Crystal record: Ni3AuCu2Sb2 (Amm2)

Ni3AuCu2Sb2 was derived from Ni3AuCu2Sn2 (Amm2; itself made from Cu3Sn by substitution) by replacing Sn by Sb.

Method
r2SCAN: meta-GGA DFT (VASP), gave the structure
PBEsol: plane-wave DFT (VASP), relaxed for itself
MACE-MPA-0: machine-learned potential, relaxed for itself

Computing times, on virtual CPUs of a shared Intel Xeon server
Method | k-points | One run
r2SCAN (VASP) | 9×8×8 | not given
r2SCAN (GPAW) | 9×8×8 | 5.9 min on 8 CPUs
PBEsol (VASP) | 9×8×8 | not given
MACE-MPA-0 | n/a | under 1 s on 1 CPU
One run is the wall time to compute the 8-atom cell from scratch, at fixed geometry with those k-points, plus any analysis of its bands, orbitals and charges, which differs between methods.

The properties listed below are for a state with no moment on Ni. The density of states is a broadened average over interpolated bands, and can be 20% or more from the value at the Fermi level itself.

Structure
The crystal is orthorhombic (Amm2). Its primitive cell in extended XYZ format, in Å:
8
Lattice="0 4.1614 0 4.781 0 2.9182 4.781 0 -2.9182" pbc="T T T"
Ni 7.982 0 0
Ni 5.518 0 1.359
Ni 5.518 0 -1.359
Cu 4.008 2.081 1.665
Cu 4.008 2.081 -1.665
Sb 6.366 2.081 0
Sb 3.331 0 0
Au 1.517 2.081 0

Stability
At 0 K, MACE-MPA-0 finds a vibration that is very soft or unstable. In r2SCAN it is unstable against its elements.

Properties
Property | Method and value
Formation energy (eV/atom) | r2SCAN gives 0.048, PBEsol gives −0.015, MACE-MPA-0 gives 0.012
Volume per atom (Å³) | r2SCAN gives 14.51, PBEsol gives 14.22, MACE-MPA-0 gives 14.87
Bulk modulus (GPa) | MACE-MPA-0 gives 112
Density of states at E_F (states/eV per atom) | r2SCAN gives 0.53, PBEsol gives 0.55

It has no band gap in r2SCAN, and the states at the Fermi level are mainly Ni d.